Relaxed structures: Ga5Al2N7

The amount of O in Ga5Al2N7 was varied, by putting it in place of one N atom (site 2 of 4) in cells of 28 and 14 atoms. In each cell the atoms and the lattice relaxed.

Ga5Al2N7 (Imm2), relaxed in r2SCAN+D3(BJ)-ATM:
{"group": "Imm2", "cell": {"a": 3.147, "b": 22.042, "c": 4.451}, "sites": [["Al", "4d", 0, 0.2846, 0.0005], ["Ga", "2a", 0, 0, 0.9992], ["Ga", "4d", 0, 0.1448, 0.0004], ["Ga", "4d", 0, 0.4276, 0.9999], ["N", "2b", 0, 0.5, 0.2469], ["N", "4d", 0, 0.0723, 0.2468], ["N", "4d", 0, 0.2166, 0.2604], ["N", "4d", 0, 0.3545, 0.2441]]}

O substituting for N (site 2 of 4) in Ga5Al2N7 (Imm2), 7.14% O, relaxed in r2SCAN:
28
Lattice="-3.1654 0.0028 -4.4827 -3.1657 -0.0029 4.483 -1.5826 11.0897 -2.2485" pbc="T T T"
Ga -3.166 1.537 -4.453
Al -3.165 4.829 -4.477
Ga -3.165 7.887 -4.485
Ga -6.33 11.077 -4.48
Ga -3.166 11.078 -4.48
N -4.746 4.812 -3.419
N -4.748 11.083 -3.354
N -4.748 7.861 -3.341
Ga -4.702 3.219 -2.285
Ga -1.63 3.217 -2.285
Al -4.745 6.324 -2.246
Al -1.585 6.319 -2.245
Ga -4.748 9.48 -2.243
Ga -1.583 9.465 -2.24
N -6.331 6.284 -1.179
N -3.165 6.287 -1.172
N -3.165 3.235 -1.095
O -6.331 3.288 -1.054
N -6.331 9.48 -1.113
N -3.166 9.48 -1.112
Ga -3.166 1.599 -0.012
Al -3.166 4.788 -0.012
Ga -3.165 7.88 -0.003
N -4.74 1.604 1.138
N -1.591 1.605 1.138
N -4.75 4.806 1.064
N -4.748 7.85 1.141
N -4.748 11.067 1.123

O substituting for N (site 2 of 4) in Ga5Al2N7 (Imm2), 7.14% O, relaxed in PBEsol:
28
Lattice="-3.1675 0.0034 -4.4851 -3.1678 -0.0035 4.4853 -1.5835 11.0896 -2.2511" pbc="T T T"
Ga -3.168 1.538 -4.454
Al -3.167 4.828 -4.482
Ga -3.167 7.889 -4.488
Ga -6.334 11.078 -4.483
Ga -3.168 11.079 -4.483
N -4.749 4.81 -3.421
N -4.751 11.083 -3.357
N -4.751 7.865 -3.346
Ga -4.703 3.219 -2.286
Ga -1.632 3.217 -2.287
Al -4.748 6.325 -2.247
Al -1.587 6.32 -2.247
Ga -4.751 9.481 -2.244
Ga -1.584 9.466 -2.241
N -6.335 6.289 -1.18
N -3.167 6.29 -1.173
N -3.168 3.23 -1.097
O -6.335 3.278 -1.06
N -6.335 9.481 -1.115
N -3.168 9.481 -1.114
Ga -3.168 1.598 -0.011
Al -3.168 4.787 -0.013
Ga -3.167 7.881 -0.003
N -4.743 1.602 1.138
N -1.593 1.603 1.139
N -4.753 4.804 1.064
N -4.752 7.854 1.138
N -4.752 11.066 1.123

O substituting for N (site 2 of 4) in Ga5Al2N7 (Imm2), 7.14% O, relaxed in r2SCAN+D3(BJ)-ATM:
28
Lattice="-3.1584 0.0026 -4.4727 -3.1588 -0.0026 4.4729 -1.5791 11.0659 -2.2427" pbc="T T T"
Al -3.158 4.819 -4.466
Ga -3.158 7.87 -4.475
Ga -6.316 11.054 -4.47
Ga -3.16 11.054 -4.47
Ga -3.159 1.535 -4.445
N -4.736 4.802 -3.41
N -4.737 7.844 -3.333
N -4.738 11.06 -3.346
Ga -4.692 3.212 -2.279
Ga -1.625 3.21 -2.279
Al -4.735 6.31 -2.24
Al -1.582 6.305 -2.239
Ga -1.58 9.444 -2.235
Ga -4.737 9.459 -2.237
N -6.317 6.271 -1.176
N -3.158 6.273 -1.169
N -3.158 3.228 -1.092
O -6.317 3.282 -1.05
N -6.317 9.459 -1.11
N -3.159 9.459 -1.109
Ga -3.159 1.596 -0.012
Al -3.159 4.778 -0.011
Ga -3.158 7.863 -0.002
N -4.73 1.6 1.135
N -1.588 1.602 1.135
N -4.74 4.796 1.062
N -4.738 7.833 1.138
N -4.738 11.043 1.121

O substituting for N (site 2 of 4) in Ga5Al2N7 (Imm2), 7.14% O, relaxed in HSE06:
28
Lattice="-3.1619 0.0029 -4.483 -3.1615 -0.003 4.4827 -1.5809 11.07 -2.2488" pbc="T T T"
Al -3.162 4.814 -4.476
Ga -3.162 7.864 -4.484
Ga -6.323 11.055 -4.478
Ga -3.163 11.055 -4.478
Ga -3.162 1.539 -4.438
N -4.741 4.807 -3.421
N -4.743 11.069 -3.352
N -4.743 7.851 -3.343
Ga -4.692 3.217 -2.3
Ga -1.631 3.216 -2.299
Al -4.74 6.314 -2.252
Ga -4.742 9.464 -2.241
Ga -1.581 9.454 -2.238
N -6.324 6.269 -1.182
N -3.162 6.275 -1.174
N -3.162 3.227 -1.1
O -6.323 3.265 -1.05
N -6.323 9.461 -1.111
N -3.162 9.462 -1.11
Ga -3.162 1.602 -0.006
Al -3.162 4.779 -0.011
Ga -3.162 7.861 -0.001
N -4.735 1.594 1.139
N -1.588 1.594 1.139
N -4.745 4.802 1.061
N -4.743 7.844 1.14
N -4.743 11.061 1.127
Al -4.745 6.308 2.231

O substituting for N (site 2 of 4) in Ga5Al2N7 (Imm2), 14.3% O, relaxed in r2SCAN:
14
Lattice="-3.173 0 0 0 -0.0029 -4.5017 1.5865 -11.1123 -2.2578" pbc="T T T"
N 0 -6.253 -5.689
N 0 -9.554 -5.639
Ga 0 -7.898 -4.618
Al 0 -4.767 -4.499
Ga 0 -1.625 -4.494
N -1.587 -4.81 -3.429
N -1.587 -1.625 -3.364
O -1.587 -7.818 -3.27
Ga -1.587 -9.565 -2.244
Al -1.587 -6.274 -2.231
Ga -1.587 -3.218 -2.244
Ga -1.587 -0.033 -2.241
N 0 -3.23 -1.1
N 0 -0.025 -1.122

O substituting for N (site 2 of 4) in Ga5Al2N7 (Imm2), 14.3% O, relaxed in PBEsol:
14
Lattice="-3.1777 0 0 0 0.0053 -4.4999 1.5888 -11.106 -2.2369" pbc="T T T"
N 0 -6.252 -5.685
N 0 -9.532 -5.601
Ga 0 -7.877 -4.596
Al 0 -4.758 -4.495
Ga 0 -1.617 -4.484
N -1.589 -4.8 -3.425
N -1.589 -1.614 -3.357
O -1.589 -7.828 -3.282
Ga -1.589 -9.562 -2.21
Al -1.589 -6.271 -2.233
Ga -1.589 -3.212 -2.238
Ga -1.589 -0.028 -2.231
N 0 -3.225 -1.098
N 0 -0.021 -1.112

O substituting for N (site 2 of 4) in Ga5Al2N7 (Imm2), 14.3% O, relaxed in r2SCAN+D3(BJ)-ATM:
14
Lattice="-3.1664 0 0 0 -0.0028 -4.4908 1.5832 -11.0881 -2.2521" pbc="T T T"
N 0 -6.241 -5.675
N 0 -9.531 -5.624
Ga 0 -7.881 -4.604
Al 0 -4.757 -4.488
Ga 0 -1.622 -4.483
N -1.583 -4.799 -3.42
N -1.583 -1.621 -3.356
O -1.583 -7.801 -3.264
Ga -1.583 -9.543 -2.239
Al -1.583 -6.26 -2.226
Ga -1.583 -3.211 -2.238
Ga -1.583 -0.032 -2.236
N 0 -3.224 -1.098
N 0 -0.025 -1.12

O substituting for N (site 2 of 4) in Ga5Al2N7 (Imm2), 14.3% O, relaxed in HSE06:
14
Lattice="-3.1747 0 0 0 0.0027 -4.4938 1.5873 -11.1067 -2.2402" pbc="T T T"
N 0 -6.254 -5.678
N 0 -9.536 -5.604
Ga 0 -7.882 -4.595
Al 0 -4.763 -4.491
Ga 0 -1.622 -4.477
N -1.587 -4.803 -3.421
N -1.587 -1.618 -3.35
O -1.587 -7.815 -3.283
Ga -1.587 -9.559 -2.221
Al -1.587 -6.271 -2.233
Ga -1.587 -3.216 -2.235
Ga -1.587 -0.027 -2.228
N 0 -3.23 -1.095
N 0 -0.025 -1.11
